Monoclinic K2AcBiTe4 from first principles

This crystal was derived from K2AcBiSe4 (P2/m) by replacing Se by Te.

How was it computed?
The geometry is from HSE06 (VASP, 450 eV cutoff) under symmetry constraints. Single-point runs followed with r2SCAN-L (VASP). Values from r2SCAN (VASP) and the machine-learned potential PET-MAD-S 1.6 follow a separate relaxation.

Computing times, on virtual CPUs of a shared Intel Xeon server
Method | k-points | One run
HSE06 (VASP) | 2×4×2 | 5.9 min on 12 CPUs
r2SCAN (VASP) | 4×6×4 | 5.9 min on 2 CPUs
r2SCAN-L (VASP) | 4×6×4 | 4.9 min on 2 CPUs
LAK (VASP) | 4×6×4 | 6 min on 2 CPUs
B3LYP (VASP) | 2×3×2 | 2.8 min on 8 CPUs
PET-MAD-S 1.6 | n/a | under 1 s on 1 CPU
One run is the wall time to compute the 8-atom cell from scratch, at fixed geometry with those k-points, plus any analysis of its bands, orbitals and charges, which differs between methods. Semilocal runs correct the energies, forces and stresses of HSE06 (VASP) for a coarse k-mesh, and a single run's time leaves them out.

Spin-orbit coupling is left out of the properties listed below, though the crystal holds Ac, Bi and Te. r2SCAN-L is an orbital-free form of r2SCAN, which takes the density's Laplacian in place of the kinetic energy density. r2SCAN-L typically makes a semiconductor's gap 0.8 eV too narrow. The HSE06 k-mesh is coarse, which can put its gap about 0.05 eV off.

Where are the atoms?
The crystal is monoclinic, P2/m (No. 10), with a = 8.140 Å, b = 4.701 Å, c = 8.698 Å, β = 108.2°. Its sites are K 1a (0, 0, 0), 1e (1/2, 1/2, 0); Te 2m (0.225, 0, 0.713), 2n (0.247, 1/2, 0.280); Bi 1f (0, 1/2, 1/2); Ac 1g (1/2, 0, 1/2). K has 6 Te at 3.53 to 3.65 Å; Ac has 6 Te at 3.31 to 3.32 Å; Bi has 6 Te at 3.18 to 3.19 Å.

What does the calculation predict?
Property | Method and value
Band gap (eV) | HSE06 gives 2.03, r2SCAN gives 1.70, r2SCAN-L gives 1.63
Formation energy (eV/atom) | HSE06 gives −1.186, r2SCAN gives −1.241, PET-MAD-S 1.6 gives −1.186
Volume per atom (Å³) | HSE06 gives 39.52, r2SCAN gives 39.64, PET-MAD-S 1.6 gives 39.21
Bulk modulus (GPa) | PET-MAD-S 1.6 gives 25
Harmonic-mean hole mass (m_e) | r2SCAN gives 0.68, r2SCAN-L gives 0.66

In HSE06 the gap is indirect; the valence edge is mainly Te p; the conduction edge is mainly Bi p.

What is known of its stability?
At 0 K, PET-MAD-S 1.6 finds no imaginary vibration in a supercell of 64 atoms.